Relaxed structures: K2BaIrO5

Biaxial strain was applied to K2BaIrO5 in the (001) plane. Positive strain is tensile. Indices refer to the conventional cell of the ordered crystal (Immm). The atoms and the rest of the lattice relaxed, so that the only stress is the imposed one.

K2BaIrO5 (Immm), unstable to distortion according to a learned potential, relaxed in PBEsol (VASP):
{"group": "Immm", "cell": {"a": 3.814, "b": 5.86, "c": 12.535}, "sites": [["Ba", "2b", 0, 0.5, 0.5], ["Ir", "2d", 0, 0.5, 0], ["K", "4i", 0, 0, 0.2815], ["O", "2c", 0, 0, 0.5], ["O", "8l", 0, 0.2616, 0.108]]}

K2BaIrO5 (Immm), unstable to distortion according to a learned potential, relaxed in SG4 (VASP):
{"group": "Immm", "cell": {"a": 3.817, "b": 5.864, "c": 12.596}, "sites": [["Ba", "2b", 0, 0.5, 0.5], ["Ir", "2d", 0, 0.5, 0], ["K", "4i", 0, 0, 0.2822], ["O", "2c", 0, 0, 0.5], ["O", "8l", 0, 0.2618, 0.1075]]}

K2BaIrO5 (Immm), -0.5% biaxial strain in the (001) plane, relaxed in r2SCAN (VASP):
{"group": "Immm", "cell": {"a": 3.827, "b": 5.88, "c": 12.611}, "sites": [["Ba", "2b", 0, 0.5, 0.5], ["Ir", "2d", 0, 0.5, 0], ["K", "4i", 0, 0, 0.2813], ["O", "2c", 0, 0, 0.5], ["O", "8l", 0, 0.263, 0.108]]}

K2BaIrO5 (Immm), -0.5% biaxial strain in the (001) plane, relaxed in PBEsol (VASP):
{"group": "Immm", "cell": {"a": 3.795, "b": 5.831, "c": 12.567}, "sites": [["Ba", "2b", 0, 0.5, 0.5], ["Ir", "2d", 0, 0.5, 0], ["K", "4i", 0, 0, 0.2814], ["O", "2c", 0, 0, 0.5], ["O", "8l", 0, 0.2608, 0.108]]}

K2BaIrO5 (Immm), -0.5% biaxial strain in the (001) plane, relaxed in SG4 (VASP):
{"group": "Immm", "cell": {"a": 3.798, "b": 5.835, "c": 12.627}, "sites": [["Ba", "2b", 0, 0.5, 0.5], ["Ir", "2d", 0, 0.5, 0], ["K", "4i", 0, 0, 0.2821], ["O", "2c", 0, 0, 0.5], ["O", "8l", 0, 0.2611, 0.1075]]}

K2BaIrO5 (Immm), +0.5% biaxial strain in the (001) plane, relaxed in r2SCAN (VASP):
{"group": "Immm", "cell": {"a": 3.866, "b": 5.939, "c": 12.547}, "sites": [["Ba", "2b", 0, 0.5, 0.5], ["Ir", "2d", 0, 0.5, 0], ["K", "4i", 0, 0, 0.2815], ["O", "2c", 0, 0, 0.5], ["O", "8l", 0, 0.2645, 0.1081]]}

K2BaIrO5 (Immm), +0.5% biaxial strain in the (001) plane, relaxed in PBEsol (VASP):
{"group": "Immm", "cell": {"a": 3.833, "b": 5.889, "c": 12.505}, "sites": [["Ba", "2b", 0, 0.5, 0.5], ["Ir", "2d", 0, 0.5, 0], ["K", "4i", 0, 0, 0.2816], ["O", "2c", 0, 0, 0.5], ["O", "8l", 0, 0.2623, 0.1081]]}

K2BaIrO5 (Immm), +0.5% biaxial strain in the (001) plane, relaxed in SG4 (VASP):
{"group": "Immm", "cell": {"a": 3.836, "b": 5.894, "c": 12.566}, "sites": [["Ba", "2b", 0, 0.5, 0.5], ["Ir", "2d", 0, 0.5, 0], ["K", "4i", 0, 0, 0.2822], ["O", "2c", 0, 0, 0.5], ["O", "8l", 0, 0.2626, 0.1075]]}

K2BaIrO5 (Immm), +1% biaxial strain in the (001) plane, relaxed in r2SCAN (VASP) (doubtful):
{"group": "Immm", "cell": {"a": 3.885, "b": 5.968, "c": 12.516}, "sites": [["Ba", "2b", 0, 0.5, 0.5], ["Ir", "2d", 0, 0.5, 0], ["K", "4i", 0, 0, 0.2815], ["O", "2c", 0, 0, 0.5], ["O", "8l", 0, 0.2652, 0.1081]]}

K2BaIrO5 (Immm), +1% biaxial strain in the (001) plane, relaxed in PBEsol (VASP):
{"group": "Immm", "cell": {"a": 3.852, "b": 5.919, "c": 12.475}, "sites": [["Ba", "2b", 0, 0.5, 0.5], ["Ir", "2d", 0, 0.5, 0], ["K", "4i", 0, 0, 0.2816], ["O", "2c", 0, 0, 0.5], ["O", "8l", 0, 0.263, 0.1081]]}

K2BaIrO5 (Immm), +1% biaxial strain in the (001) plane, relaxed in SG4 (VASP):
{"group": "Immm", "cell": {"a": 3.855, "b": 5.923, "c": 12.537}, "sites": [["Ba", "2b", 0, 0.5, 0.5], ["Ir", "2d", 0, 0.5, 0], ["K", "4i", 0, 0, 0.2822], ["O", "2c", 0, 0, 0.5], ["O", "8l", 0, 0.2633, 0.1076]]}

K2BaIrO5 (Immm), +1% biaxial strain in the (001) plane, other dimensions held, relaxed in r2SCAN (VASP):
{"group": "Immm", "cell": {"a": 3.885, "b": 5.968, "c": 12.579}, "sites": [["Ba", "2b", 0, 0.5, 0.5], ["Ir", "2d", 0, 0.5, 0], ["K", "4i", 0, 0, 0.2818], ["O", "2c", 0, 0, 0.5], ["O", "8l", 0, 0.2653, 0.1078]]}

K2BaIrO5 (Immm), +1% biaxial strain in the (001) plane, other dimensions held, relaxed in PBEsol (VASP):
{"group": "Immm", "cell": {"a": 3.852, "b": 5.919, "c": 12.535}, "sites": [["Ba", "2b", 0, 0.5, 0.5], ["Ir", "2d", 0, 0.5, 0], ["K", "4i", 0, 0, 0.2819], ["O", "2c", 0, 0, 0.5], ["O", "8l", 0, 0.2631, 0.1077]]}

K2BaIrO5 (Immm), +1% biaxial strain in the (001) plane, other dimensions held, relaxed in SG4 (VASP):
{"group": "Immm", "cell": {"a": 3.855, "b": 5.923, "c": 12.594}, "sites": [["Ba", "2b", 0, 0.5, 0.5], ["Ir", "2d", 0, 0.5, 0], ["K", "4i", 0, 0, 0.2826], ["O", "2c", 0, 0, 0.5], ["O", "8l", 0, 0.2634, 0.1072]]}
